Relaxed structures: GeSi3C6

In GeSi3C6 at 10 GPa, every Ge atom was replaced by Sn or Pb. Each began in the structure of GeSi3C6, and the atoms and the lattice relaxed at 10 GPa within its symmetry.

SnSi3C6 (Cm), at 10 GPa, relaxed in r2SCAN:
{"group": "Cm", "cell": {"a": 17.039, "b": 2.806, "c": 4.301, "beta": 104.61}, "sites": [["C", "2a", 0.2356, 0, 0.1959], ["C", "2a", 0.3069, 0, 0.0471], ["C", "2a", 0.3124, 0.5, 0.844], ["C", "2a", 0.3916, 0.5, 0.713], ["C", "2a", 0.4659, 0.5, 0.9966], ["C", "2a", 0.4759, 0, 0.2056], ["Si", "2a", 0.0881, 0.5, 0.4309], ["Si", "2a", 0.2277, 0.5, 0.4583], ["Si", "2a", 0.395, 0, 0.4313], ["Sn", "2a", 0.1008, 0, 0.9273]]}

SnSi3C6 (Cm), at 10 GPa, relaxed in PBEsol:
{"group": "Cm", "cell": {"a": 17.0, "b": 2.78, "c": 4.31, "beta": 104.51}, "sites": [["C", "2a", 0.2364, 0, 0.1958], ["C", "2a", 0.3068, 0, 0.0447], ["C", "2a", 0.313, 0.5, 0.8475], ["C", "2a", 0.3913, 0.5, 0.7161], ["C", "2a", 0.4652, 0.5, 0.9985], ["C", "2a", 0.4753, 0, 0.201], ["Si", "2a", 0.0875, 0.5, 0.4267], ["Si", "2a", 0.2278, 0.5, 0.462], ["Si", "2a", 0.3948, 0, 0.4315], ["Sn", "2a", 0.1019, 0, 0.9264]]}

SnSi3C6 (Cm), at 10 GPa, relaxed in HSE06:
{"group": "Cm", "cell": {"a": 16.938, "b": 2.799, "c": 4.292, "beta": 104.66}, "sites": [["C", "2a", 0.2352, 0, 0.1936], ["C", "2a", 0.3068, 0, 0.045], ["C", "2a", 0.3127, 0.5, 0.8453], ["C", "2a", 0.3917, 0.5, 0.7142], ["C", "2a", 0.4664, 0.5, 0.9983], ["C", "2a", 0.4759, 0, 0.2041], ["Si", "2a", 0.0877, 0.5, 0.4338], ["Si", "2a", 0.2279, 0.5, 0.4577], ["Si", "2a", 0.3948, 0, 0.4316], ["Sn", "2a", 0.1008, 0, 0.9264]]}

PbSi3C6 (Cm), at 10 GPa, relaxed in r2SCAN:
{"group": "Cm", "cell": {"a": 17.216, "b": 2.822, "c": 4.357, "beta": 104.64}, "sites": [["C", "2a", 0.0256, 0.5, 0.7963], ["C", "2a", 0.038, 0, 0.0003], ["C", "2a", 0.1097, 0, 0.2855], ["C", "2a", 0.1879, 0, 0.1515], ["C", "2a", 0.1919, 0.5, 0.9493], ["C", "2a", 0.2593, 0.5, 0.788], ["Pb", "2a", 0.3991, 0.5, 0.0878], ["Si", "2a", 0.1052, 0.5, 0.5642], ["Si", "2a", 0.271, 0, 0.5384], ["Si", "2a", 0.4122, 0, 0.5887]]}

PbSi3C6 (Cm), at 10 GPa, relaxed in PBEsol:
{"group": "Cm", "cell": {"a": 17.163, "b": 2.796, "c": 4.367, "beta": 104.3}, "sites": [["C", "2a", 0.0268, 0.5, 0.8045], ["C", "2a", 0.0393, 0, 0.9995], ["C", "2a", 0.1103, 0, 0.2834], ["C", "2a", 0.1874, 0, 0.1465], ["C", "2a", 0.192, 0.5, 0.951], ["C", "2a", 0.2578, 0.5, 0.7838], ["Pb", "2a", 0.3957, 0.5, 0.0885], ["Si", "2a", 0.1056, 0.5, 0.564], ["Si", "2a", 0.2712, 0, 0.5325], ["Si", "2a", 0.4138, 0, 0.5962]]}

PbSi3C6 (Cm), at 10 GPa, relaxed in HSE06:
{"group": "Cm", "cell": {"a": 17.13, "b": 2.808, "c": 4.346, "beta": 104.64}, "sites": [["C", "2a", 0.2403, 0, 0.2099], ["C", "2a", 0.308, 0, 0.0488], ["C", "2a", 0.3124, 0.5, 0.85], ["C", "2a", 0.3902, 0.5, 0.7157], ["C", "2a", 0.4621, 0.5, 0.0013], ["C", "2a", 0.4743, 0, 0.2015], ["Pb", "2a", 0.1017, 0, 0.9129], ["Si", "2a", 0.0875, 0.5, 0.4117], ["Si", "2a", 0.2291, 0.5, 0.4624], ["Si", "2a", 0.3945, 0, 0.4357]]}
